Relaxed structures: AgAlTe2

In AgAlTe2, one Ag atom in 8 was replaced by Mo, Sn or W. All runs used one cell of 32 atoms, in which the atoms and the lattice relaxed.

Mo substituting for Ag in AgAlTe2 (I-42d), 1 in 8, spin-polarized, relaxed in r2SCAN:
{"group": "I-4", "cell": {"a": 9.038, "c": 24.19}, "sites": [["Ag", "2a", 0, 0, 0], ["Ag", "2c", 0, 0.5, 0.25], ["Ag", "2d", 0, 0.5, 0.75], ["Ag", "8g", 0.2475, 0.7498, 0.8744], ["Al", "4e", 0, 0, 0.2503], ["Al", "4f", 0, 0.5, 0.5004], ["Al", "8g", 0.2496, 0.2499, 0.8747], ["Mo", "2b", 0, 0, 0.5], ["Te", "8g", 0.0098, 0.2638, 0.4365], ["Te", "8g", 0.0111, 0.7614, 0.1879], ["Te", "8g", 0.0111, 0.7608, 0.6875], ["Te", "8g", 0.0118, 0.2608, 0.9376]]}

Mo substituting for Ag in AgAlTe2 (I-42d), 1 in 8, spin-polarized, relaxed in PBEsol:
{"group": "I-4", "cell": {"a": 8.901, "c": 24.22}, "sites": [["Ag", "2a", 0, 0, 0], ["Ag", "2c", 0, 0.5, 0.25], ["Ag", "2d", 0, 0.5, 0.75], ["Ag", "8g", 0.2478, 0.7496, 0.8746], ["Al", "4e", 0, 0, 0.25], ["Al", "4f", 0, 0.5, 0.5007], ["Al", "8g", 0.2495, 0.7501, 0.6252], ["Mo", "2b", 0, 0, 0.5], ["Te", "8g", 0.0062, 0.2594, 0.437], ["Te", "8g", 0.0078, 0.7579, 0.6876], ["Te", "8g", 0.008, 0.7579, 0.1876], ["Te", "8g", 0.0088, 0.2574, 0.9375]]}

Mo substituting for Ag in AgAlTe2 (I-42d), 1 in 8, spin-polarized, relaxed in r2SCAN+D3(BJ):
{"group": "I-4", "cell": {"a": 8.987, "c": 24.028}, "sites": [["Ag", "2a", 0, 0, 0], ["Ag", "2c", 0, 0.5, 0.25], ["Ag", "2d", 0, 0.5, 0.75], ["Ag", "8g", 0.2473, 0.7499, 0.8744], ["Al", "4e", 0, 0, 0.2503], ["Al", "4f", 0, 0.5, 0.5005], ["Al", "8g", 0.2496, 0.25, 0.8747], ["Mo", "2b", 0, 0, 0.5], ["Te", "8g", 0.0094, 0.2636, 0.4365], ["Te", "8g", 0.0108, 0.7605, 0.6875], ["Te", "8g", 0.0109, 0.7611, 0.1879], ["Te", "8g", 0.0115, 0.2604, 0.9376]]}

Sn substituting for Ag in AgAlTe2 (I-42d), 1 in 8, relaxed in r2SCAN:
{"group": "I-4", "cell": {"a": 9.209, "c": 23.818}, "sites": [["Ag", "2a", 0, 0, 0], ["Ag", "2c", 0, 0.5, 0.25], ["Ag", "2d", 0, 0.5, 0.75], ["Ag", "8g", 0.2414, 0.7492, 0.8732], ["Al", "4e", 0, 0, 0.2518], ["Al", "4f", 0, 0.5, 0.5003], ["Al", "8g", 0.2453, 0.2472, 0.8732], ["Sn", "2b", 0, 0, 0.5], ["Te", "8g", 0.0102, 0.7637, 0.1891], ["Te", "8g", 0.0107, 0.2798, 0.4312], ["Te", "8g", 0.0125, 0.7601, 0.687], ["Te", "8g", 0.0129, 0.2612, 0.9382]]}

Sn substituting for Ag in AgAlTe2 (I-42d), 1 in 8, relaxed in PBEsol:
{"group": "I-4", "cell": {"a": 9.02, "c": 24.194}, "sites": [["Ag", "2a", 0, 0, 0], ["Ag", "2c", 0, 0.5, 0.25], ["Ag", "2d", 0, 0.5, 0.75], ["Ag", "8g", 0.2402, 0.7487, 0.8732], ["Al", "4e", 0, 0, 0.2523], ["Al", "4f", 0, 0.5, 0.501], ["Al", "8g", 0.2437, 0.2457, 0.8724], ["Sn", "2b", 0, 0, 0.5], ["Te", "8g", 0.0049, 0.7607, 0.1896], ["Te", "8g", 0.0068, 0.279, 0.43], ["Te", "8g", 0.0091, 0.7559, 0.6871], ["Te", "8g", 0.0093, 0.257, 0.9383]]}

Sn substituting for Ag in AgAlTe2 (I-42d), 1 in 8, relaxed in r2SCAN+D3(BJ):
{"group": "I-4", "cell": {"a": 9.171, "c": 23.562}, "sites": [["Ag", "2a", 0, 0, 0], ["Ag", "2c", 0, 0.5, 0.25], ["Ag", "2d", 0, 0.5, 0.75], ["Ag", "8g", 0.2408, 0.7494, 0.8732], ["Al", "4e", 0, 0, 0.2521], ["Al", "4f", 0, 0.5, 0.5004], ["Al", "8g", 0.2454, 0.2471, 0.8732], ["Sn", "2b", 0, 0, 0.5], ["Te", "8g", 0.0099, 0.7637, 0.1892], ["Te", "8g", 0.0101, 0.2808, 0.4307], ["Te", "8g", 0.0121, 0.7597, 0.6869], ["Te", "8g", 0.0129, 0.2608, 0.9383]]}

W substituting for Ag in AgAlTe2 (I-42d), 1 in 8, spin-polarized, relaxed in r2SCAN (doubtful: a missing or small moment may come from starting with too little spin, or none):
{"group": "I-4", "cell": {"a": 8.986, "c": 24.289}, "sites": [["Ag", "2a", 0, 0, 0], ["Ag", "2c", 0, 0.5, 0.25], ["Ag", "2d", 0, 0.5, 0.75], ["Ag", "8g", 0.2471, 0.2498, 0.6239], ["Al", "4e", 0, 0, 0.2483], ["Al", "4f", 0, 0.5, 0.501], ["Al", "8g", 0.2476, 0.752, 0.6253], ["Te", "8g", 0.0085, 0.2466, 0.4409], ["Te", "8g", 0.0089, 0.7585, 0.1862], ["Te", "8g", 0.0097, 0.7617, 0.6886], ["Te", "8g", 0.0131, 0.2602, 0.9371], ["W", "2b", 0, 0, 0.5]]}

W substituting for Ag in AgAlTe2 (I-42d), 1 in 8, spin-polarized, relaxed in PBEsol (doubtful: a missing or small moment may come from starting with too little spin, or none):
{"group": "I-4", "cell": {"a": 8.863, "c": 24.352}, "sites": [["Ag", "2a", 0, 0, 0], ["Ag", "2c", 0, 0.5, 0.25], ["Ag", "2d", 0, 0.5, 0.75], ["Ag", "8g", 0.2464, 0.2529, 0.6241], ["Al", "4e", 0, 0, 0.2483], ["Al", "4f", 0, 0.5, 0.5007], ["Al", "8g", 0.2474, 0.2477, 0.3744], ["Te", "8g", 0.0039, 0.2436, 0.4401], ["Te", "8g", 0.0051, 0.7554, 0.1863], ["Te", "8g", 0.0066, 0.7587, 0.6887], ["Te", "8g", 0.0118, 0.2572, 0.9374], ["W", "2b", 0, 0, 0.5]]}

W substituting for Ag in AgAlTe2 (I-42d), 1 in 8, spin-polarized, relaxed in r2SCAN+D3(BJ) (doubtful: a missing or small moment may come from starting with too little spin, or none):
{"group": "I-4", "cell": {"a": 8.934, "c": 24.121}, "sites": [["Ag", "2a", 0, 0, 0], ["Ag", "2c", 0, 0.5, 0.25], ["Ag", "2d", 0, 0.5, 0.75], ["Ag", "8g", 0.2471, 0.2497, 0.6238], ["Al", "4e", 0, 0, 0.2484], ["Al", "4f", 0, 0.5, 0.5009], ["Al", "8g", 0.2479, 0.7519, 0.6253], ["Te", "8g", 0.0083, 0.7583, 0.1862], ["Te", "8g", 0.0085, 0.2474, 0.4407], ["Te", "8g", 0.0095, 0.7614, 0.6885], ["Te", "8g", 0.0128, 0.2599, 0.9372], ["W", "2b", 0, 0, 0.5]]}
